Relaxed structures: SnSi3O8

Biaxial strain was applied to SnSi3O8 in the (001) plane. Positive strain is tensile. Indices refer to the conventional cell of the ordered crystal (Cmmm). On the tetragonal axes of the simpler crystal in which Si and Sn aren't told apart, (001) is of the type {001}. The atoms and the rest of the lattice relaxed, so that the only stress is the imposed one.

SnSi3O8 (Cmmm), -1% biaxial strain in the (001) plane, relaxed in PBE (VASP):
{"group": "Cmmm", "cell": {"a": 6.033, "b": 6.227, "c": 5.737}, "sites": [["O", "4i", 0, 0.3254, 0], ["O", "4j", 0, 0.3052, 0.5], ["O", "8o", 0.2044, 0, 0.2777], ["Si", "2d", 0, 0, 0.5], ["Si", "4l", 0, 0.5, 0.2619], ["Sn", "2a", 0, 0, 0]]}

SnSi3O8 (Cmmm), +1% biaxial strain in the (001) plane, relaxed in PBE (VASP):
{"group": "Cmmm", "cell": {"a": 6.155, "b": 6.353, "c": 5.673}, "sites": [["O", "4i", 0, 0.3264, 0], ["O", "4j", 0, 0.3087, 0.5], ["O", "8o", 0.2028, 0, 0.2779], ["Si", "2d", 0, 0, 0.5], ["Si", "4l", 0, 0.5, 0.2611], ["Sn", "2a", 0, 0, 0]]}

SnSi3O8 (Cmmm), +2% biaxial strain in the (001) plane, relaxed in PBE (VASP):
{"group": "Cmmm", "cell": {"a": 6.216, "b": 6.416, "c": 5.644}, "sites": [["O", "4i", 0, 0.3271, 0], ["O", "4j", 0, 0.3108, 0.5], ["O", "8o", 0.2017, 0, 0.278], ["Si", "2d", 0, 0, 0.5], ["Si", "4l", 0, 0.5, 0.2607], ["Sn", "2a", 0, 0, 0]]}

SnSi3O8 (Cmmm), +2% biaxial strain in the (001) plane, other dimensions held, relaxed in PBE (VASP):
{"group": "Cmmm", "cell": {"a": 6.216, "b": 6.416, "c": 5.704}, "sites": [["O", "4i", 0, 0.327, 0], ["O", "4j", 0, 0.3108, 0.5], ["O", "8o", 0.2015, 0, 0.278], ["Si", "2d", 0, 0, 0.5], ["Si", "4l", 0, 0.5, 0.2612], ["Sn", "2a", 0, 0, 0]]}
